Relaxed structures: Lu2Cr2C3

Biaxial strain was applied to Lu2Cr2C3 in the (100) plane. Positive strain is tensile. The atoms and the rest of the lattice relaxed, so that the only stress is the imposed one.

Lu2Cr2C3 (C2/m), relaxed in r2SCAN (VASP):
{"group": "C2/m", "cell": {"a": 10.435, "b": 3.27, "c": 5.436, "beta": 106.5}, "sites": [["C", "2a", 0, 0, 0], ["C", "4i", 0.2208, 0.5, 0.7626], ["Cr", "4i", 0.1545, 0, 0.8852], ["Lu", "4i", 0.1092, 0.5, 0.3173]]}

Lu2Cr2C3 (C2/m), relaxed in PBEsol (VASP):
{"group": "C2/m", "cell": {"a": 10.353, "b": 3.234, "c": 5.393, "beta": 106.67}, "sites": [["C", "2a", 0, 0, 0], ["C", "4i", 0.2226, 0.5, 0.7626], ["Cr", "4i", 0.1541, 0, 0.8833], ["Lu", "4i", 0.1094, 0.5, 0.318]]}

Lu2Cr2C3 (C2/m), -1.6% biaxial strain in the (100) plane, relaxed in r2SCAN (VASP):
{"group": "C2/m", "cell": {"a": 10.564, "b": 3.218, "c": 5.35, "beta": 105.72}, "sites": [["C", "2a", 0, 0, 0], ["C", "4i", 0.224, 0.5, 0.7631], ["Cr", "4i", 0.154, 0, 0.8847], ["Lu", "4i", 0.1095, 0.5, 0.3199]]}

Lu2Cr2C3 (C2/m), -1.6% biaxial strain in the (100) plane, relaxed in PBEsol (VASP):
{"group": "C2/m", "cell": {"a": 10.488, "b": 3.182, "c": 5.306, "beta": 105.89}, "sites": [["C", "2a", 0, 0, 0], ["C", "4i", 0.2259, 0.5, 0.7632], ["Cr", "4i", 0.1536, 0, 0.8828], ["Lu", "4i", 0.1098, 0.5, 0.3205]]}

Lu2Cr2C3 (C2/m), -0.8% biaxial strain in the (100) plane, relaxed in r2SCAN (VASP):
{"group": "C2/m", "cell": {"a": 10.502, "b": 3.244, "c": 5.393, "beta": 106.12}, "sites": [["C", "2a", 0, 0, 0], ["C", "4i", 0.2224, 0.5, 0.7628], ["Cr", "4i", 0.1542, 0, 0.8849], ["Lu", "4i", 0.1094, 0.5, 0.3185]]}

Lu2Cr2C3 (C2/m), -0.8% biaxial strain in the (100) plane, relaxed in PBEsol (VASP):
{"group": "C2/m", "cell": {"a": 10.422, "b": 3.208, "c": 5.349, "beta": 106.28}, "sites": [["C", "2a", 0, 0, 0], ["C", "4i", 0.2242, 0.5, 0.7629], ["Cr", "4i", 0.1539, 0, 0.883], ["Lu", "4i", 0.1096, 0.5, 0.3191]]}

Lu2Cr2C3 (C2/m), +0.8% biaxial strain in the (100) plane, relaxed in r2SCAN (VASP):
{"group": "C2/m", "cell": {"a": 10.366, "b": 3.296, "c": 5.48, "beta": 106.86}, "sites": [["C", "2a", 0, 0, 0], ["C", "4i", 0.219, 0.5, 0.7622], ["Cr", "4i", 0.1548, 0, 0.8857], ["Lu", "4i", 0.1085, 0.5, 0.3161]]}

Lu2Cr2C3 (C2/m), +0.8% biaxial strain in the (100) plane, relaxed in PBEsol (VASP):
{"group": "C2/m", "cell": {"a": 10.285, "b": 3.26, "c": 5.436, "beta": 107.04}, "sites": [["C", "2a", 0, 0, 0], ["C", "4i", 0.2208, 0.5, 0.7623], ["Cr", "4i", 0.1544, 0, 0.8837], ["Lu", "4i", 0.109, 0.5, 0.3168]]}

Lu2Cr2C3 (C2/m), +1.6% biaxial strain in the (100) plane, relaxed in r2SCAN (VASP):
{"group": "C2/m", "cell": {"a": 10.298, "b": 3.322, "c": 5.523, "beta": 107.19}, "sites": [["C", "2a", 0, 0, 0], ["C", "4i", 0.2171, 0.5, 0.762], ["Cr", "4i", 0.1551, 0, 0.8862], ["Lu", "4i", 0.1081, 0.5, 0.3152]]}

Lu2Cr2C3 (C2/m), +1.6% biaxial strain in the (100) plane, relaxed in PBEsol (VASP):
{"group": "C2/m", "cell": {"a": 10.215, "b": 3.285, "c": 5.479, "beta": 107.39}, "sites": [["C", "2a", 0, 0, 0], ["C", "4i", 0.2188, 0.5, 0.7622], ["Cr", "4i", 0.1547, 0, 0.8841], ["Lu", "4i", 0.1086, 0.5, 0.3157]]}

Lu2Cr2C3 (C2/m), +1.6% biaxial strain in the (100) plane, other dimensions held, relaxed in r2SCAN (VASP):
{"group": "C2/m", "cell": {"a": 10.449, "b": 3.322, "c": 5.523, "beta": 106.75}, "sites": [["C", "2a", 0, 0, 0], ["C", "4i", 0.2186, 0.5, 0.7638], ["Cr", "4i", 0.1551, 0, 0.8874], ["Lu", "4i", 0.1093, 0.5, 0.3154]]}

Lu2Cr2C3 (C2/m), +1.6% biaxial strain in the (100) plane, other dimensions held, relaxed in PBEsol (VASP):
{"group": "C2/m", "cell": {"a": 10.367, "b": 3.285, "c": 5.479, "beta": 106.92}, "sites": [["C", "2a", 0, 0, 0], ["C", "4i", 0.2201, 0.5, 0.7637], ["Cr", "4i", 0.1548, 0, 0.8855], ["Lu", "4i", 0.1095, 0.5, 0.3159]]}
